Relaxed structures: Ir3S8

In Ir3S8, one S atom in 24 (3-fold site) was replaced by N, O or As. All runs used one cell of 33 atoms, in which the atoms and the lattice relaxed.

Ir3S8 (R-3), relaxed in HISS:
{"group": "R-3", "cell": {"a": 7.923, "c": 9.909}, "sites": [["Ir", "9d", 0, 0.5, 0.5], ["S", "6c", 0, 0, 0.1284], ["S", "18f", 0.0228, 0.7578, 0.3668]]}

N substituting for S (3-fold site) in Ir3S8 (R-3), 1 in 24, relaxed in r2SCAN:
33
Lattice="-3.9431 -6.8848 0.0174 -3.9683 6.8993 -0.0269 -0.0116 0.0313 -9.8796" pbc="T T T"
S -5.073 -3.896 -9.506
S -1.986 -2.404 -9.498
S -4.826 -0.43 -9.514
S -0.024 0.041 -8.601
Ir -5.982 1.186 -8.178
Ir -1.944 1.236 -8.155
Ir -3.984 4.625 -8.215
S -3.979 2.338 -7.735
S -5.928 -2.117 -6.963
S -3.33 -4.14 -6.889
S -2.802 -0.566 -6.925
N -4.808 -4.83 -6.379
S -1.127 -1.658 -6.206
S -5.954 -0.12 -6.217
S -3.954 2.307 -5.46
Ir -5.89 -3.452 -5.034
Ir -2.011 -3.461 -4.962
Ir -3.951 0.018 -4.972
S -3.954 -2.294 -4.537
S -1.967 0.132 -3.673
S -6.808 1.655 -3.678
S -3.064 5.037 -3.686
S -5.077 0.652 -2.956
S -1.935 2.142 -3.024
S -4.827 4.104 -2.974
S -3.945 -2.293 -2.034
Ir -3.945 -4.589 -1.64
Ir -5.92 -1.139 -1.649
Ir -1.963 -1.148 -1.642
S -7.901 0.015 -1.265
S -2.844 3.965 -0.359
S -3.05 0.497 -0.297
S -5.966 2.452 -0.323

N substituting for S (3-fold site) in Ir3S8 (R-3), 1 in 24, relaxed in PBEsol:
33
Lattice="-3.9153 -6.8333 0.0222 -3.939 6.847 -0.0299 -0.0095 0.0372 -9.7323" pbc="T T T"
S -5.017 -3.844 -9.34
S -1.995 -2.369 -9.333
S -4.787 -0.446 -9.348
S -0.022 0.043 -8.495
Ir -5.935 1.178 -8.069
Ir -3.954 4.598 -8.107
Ir -1.924 1.233 -8.043
S -3.949 2.325 -7.642
S -5.867 -2.109 -6.88
S -3.3 -4.088 -6.801
S -2.795 -0.565 -6.842
N -4.778 -4.782 -6.284
S -1.097 -1.634 -6.088
S -5.923 -0.106 -6.102
S -3.924 2.291 -5.357
Ir -5.844 -3.424 -4.947
Ir -1.995 -3.431 -4.875
Ir -3.921 0.017 -4.885
S -3.923 -2.273 -4.451
S -3.042 5.019 -3.655
S -1.932 0.118 -3.632
S -6.775 1.628 -3.641
S -1.939 2.14 -2.957
S -5.024 0.659 -2.883
S -4.793 4.049 -2.904
S -3.919 -2.276 -2.027
Ir -3.918 -4.555 -1.609
Ir -5.88 -1.13 -1.621
Ir -1.95 -1.14 -1.614
S -7.845 0.016 -1.211
S -2.846 3.924 -0.385
S -3.023 0.515 -0.311
S -5.903 2.421 -0.343

N substituting for S (3-fold site) in Ir3S8 (R-3), 1 in 24, relaxed in HSE06:
33
Lattice="-3.9312 -6.8592 0.0233 -3.952 6.8712 -0.0276 -0.0052 0.0363 -9.765" pbc="T T T"
S -5.058 -3.875 -9.388
S -1.968 -2.398 -9.383
S -4.8 -0.413 -9.4
S -0.018 0.043 -8.534
Ir -5.954 1.19 -8.053
Ir -3.958 4.609 -8.094
Ir -1.934 1.237 -8.027
S -3.957 2.329 -7.605
S -5.892 -2.09 -6.859
S -3.326 -4.125 -6.78
S -2.775 -0.574 -6.824
N -4.796 -4.814 -6.272
S -1.117 -1.629 -6.115
S -5.945 -0.127 -6.126
S -3.938 2.299 -5.448
Ir -5.858 -3.444 -4.941
Ir -1.997 -3.444 -4.87
Ir -3.938 0.019 -4.881
S -3.93 -2.288 -4.352
S -1.945 0.122 -3.631
S -6.793 1.64 -3.638
S -3.053 5.027 -3.644
S -1.951 2.113 -2.983
S -5.064 0.683 -2.909
S -4.775 4.071 -2.927
S -3.934 -2.286 -2.122
Ir -3.942 -4.527 -1.631
Ir -1.989 -1.174 -1.632
Ir -5.858 -1.147 -1.638
S -7.873 0.015 -1.544
S -3.029 0.48 -0.276
S -5.962 2.443 -0.301
S -2.822 3.965 -0.34

O substituting for S (3-fold site) in Ir3S8 (R-3), 1 in 24, relaxed in r2SCAN:
33
Lattice="-3.9929 -6.922 -0.0215 -3.9521 6.8985 -0.0148 -0.0445 -0.0047 -9.9014" pbc="T T T"
S -5.189 -4.052 -9.587
S -2.023 -2.445 -9.556
S -4.952 -0.486 -9.593
S -0.102 0.018 -8.443
Ir -2.115 1.078 -8.372
Ir -4.002 4.561 -8.255
Ir -6.04 1.162 -8.226
S -4.01 2.265 -7.807
S -5.994 -2.175 -6.995
S -2.894 -0.669 -6.997
S -3.298 -4.137 -6.862
O -4.654 -4.793 -6.252
S -1.171 -1.692 -6.263
S -5.985 -0.167 -6.252
S -3.955 2.287 -5.45
Ir -5.926 -3.464 -5.007
Ir -3.976 -0.013 -4.993
Ir -5.974 3.422 -4.992
S -3.978 -2.305 -4.527
S -1.979 0.133 -3.701
S -6.816 1.626 -3.694
S -3.063 5.032 -3.699
S -5.102 0.607 -2.983
S -1.934 2.135 -3.002
S -4.824 4.089 -2.976
S -3.975 -2.332 -2.081
Ir -3.981 -4.628 -1.685
Ir -5.964 -1.195 -1.703
Ir -1.998 -1.163 -1.672
S -3.952 6.882 -1.236
S -3.141 0.466 -0.406
S -2.838 3.963 -0.365
S -5.999 2.436 -0.336

O substituting for S (3-fold site) in Ir3S8 (R-3), 1 in 24, relaxed in PBEsol:
33
Lattice="-3.9612 -6.8713 -0.0213 -3.9222 6.8489 -0.0127 -0.042 -0.0061 -9.7559" pbc="T T T"
S -5.128 -4.009 -9.422
S -2.025 -2.416 -9.394
S -4.914 -0.502 -9.429
S -0.099 0.013 -8.35
Ir -2.098 1.073 -8.245
Ir -5.992 1.154 -8.104
Ir -3.969 4.525 -8.138
S -3.976 2.249 -7.685
S -5.926 -2.169 -6.919
S -2.886 -0.673 -6.914
S -3.273 -4.093 -6.777
S -1.137 -1.665 -6.151
O -4.622 -4.776 -6.145
S -5.954 -0.158 -6.137
S -3.922 2.272 -5.369
Ir -5.874 -3.443 -4.939
Ir -3.943 -0.014 -4.913
Ir -5.923 3.401 -4.906
S -3.944 -2.288 -4.441
S -1.945 0.119 -3.663
S -6.776 1.602 -3.656
S -3.04 5.012 -3.666
S -5.042 0.614 -2.91
S -1.936 2.128 -2.94
S -4.786 4.037 -2.906
S -3.947 -2.316 -2.065
Ir -3.95 -4.595 -1.66
Ir -5.922 -1.186 -1.677
Ir -1.984 -1.155 -1.65
S -3.924 6.833 -1.196
S -3.123 0.482 -0.427
S -2.836 3.921 -0.383
S -5.934 2.41 -0.35

O substituting for S (3-fold site) in Ir3S8 (R-3), 1 in 24, relaxed in HSE06:
33
Lattice="-3.9678 -6.8911 0.0008 -3.9426 6.8767 -0.0268 -0.032 0.0199 -9.8157" pbc="T T T"
S -5.146 -3.999 -9.492
S -1.992 -2.418 -9.471
S -4.899 -0.448 -9.493
S -0.081 0.027 -8.244
Ir -2.075 1.124 -8.244
Ir -5.995 1.187 -8.15
Ir -3.975 4.561 -8.18
S -3.997 2.29 -7.686
S -5.949 -2.12 -6.927
S -2.865 -0.662 -6.93
S -3.288 -4.09 -6.824
O -4.686 -4.737 -6.27
S -1.162 -1.669 -6.198
S -5.96 -0.143 -6.191
S -3.943 2.287 -5.473
Ir -5.897 -3.44 -4.985
Ir -3.955 0 -4.967
Ir -2.016 -3.461 -4.948
S -3.959 -2.285 -4.489
S -1.968 0.14 -3.66
S -6.786 1.624 -3.659
S -3.053 5.018 -3.673
S -5.084 0.62 -2.964
S -1.922 2.127 -3
S -4.803 4.089 -2.973
S -3.949 -2.316 -2.03
Ir -3.957 -4.606 -1.658
Ir -5.928 -1.175 -1.677
Ir -1.977 -1.151 -1.649
S -7.903 -0.024 -1.215
S -3.1 0.47 -0.355
S -2.819 3.952 -0.364
S -5.973 2.435 -0.335

As substituting for S (3-fold site) in Ir3S8 (R-3), 1 in 24, relaxed in r2SCAN:
33
Lattice="-3.9992 -6.9082 -0.0305 -3.987 6.9012 0.0368 0.0078 -0.0477 -9.99" pbc="T T T"
S -4.868 -0.544 -9.656
S -5.123 -4.03 -9.646
S -1.974 -2.487 -9.647
S -3.993 -6.933 -8.775
Ir -5.951 1.106 -8.327
Ir -2 1.1 -8.329
Ir -3.977 4.559 -8.292
S -3.961 2.249 -7.869
S -3.046 -4.134 -7.053
S -5.996 -2.219 -7.011
S -2.857 -0.674 -7.019
S -1.119 -1.694 -6.319
S -5.951 -0.182 -6.327
As -4.844 -5.256 -6.23
S -3.974 2.29 -5.423
Ir -3.988 -0.021 -5.003
Ir -5.954 3.439 -4.981
Ir -2.009 3.444 -4.974
S -3.995 -2.338 -4.615
S -2.029 0.125 -3.671
S -6.845 1.665 -3.669
S -3.145 5.112 -3.624
S -5.13 0.608 -2.981
S -1.98 2.149 -2.968
S -4.871 4.117 -2.944
S -4.008 -2.309 -2.086
Ir -4.002 -4.612 -1.682
Ir -6.011 -1.159 -1.658
Ir -2.015 -1.159 -1.67
S -0.015 -0.005 -1.234
S -3.156 0.472 -0.399
S -6.006 2.453 -0.332
S -2.859 3.969 -0.317

As substituting for S (3-fold site) in Ir3S8 (R-3), 1 in 24, relaxed in PBEsol:
33
Lattice="-3.9683 -6.8554 -0.0268 -3.9567 6.8487 0.0331 0.0079 -0.0427 -9.8381" pbc="T T T"
S -5.064 -3.985 -9.477
S -1.976 -2.452 -9.479
S -4.828 -0.556 -9.487
S -3.963 -6.877 -8.651
Ir -5.907 1.101 -8.204
Ir -1.988 1.09 -8.216
Ir -3.947 4.529 -8.17
S -3.932 2.236 -7.746
S -3.03 -4.08 -6.962
S -5.936 -2.209 -6.918
S -2.856 -0.677 -6.934
S -1.095 -1.666 -6.201
S -5.924 -0.162 -6.209
As -4.801 -5.241 -6.105
S -3.944 2.276 -5.348
Ir -3.957 -0.018 -4.923
Ir -5.912 3.415 -4.9
Ir -1.998 3.427 -4.885
S -3.965 -2.316 -4.52
S -1.991 0.114 -3.641
S -6.814 1.641 -3.64
S -3.122 5.099 -3.596
S -5.066 0.616 -2.912
S -1.983 2.143 -2.9
S -4.831 4.065 -2.88
S -3.975 -2.29 -2.076
Ir -3.969 -4.575 -1.658
Ir -5.96 -1.15 -1.635
Ir -1.997 -1.15 -1.646
S -0.012 -0.005 -1.203
S -3.132 0.491 -0.415
S -5.943 2.425 -0.352
S -2.853 3.928 -0.336
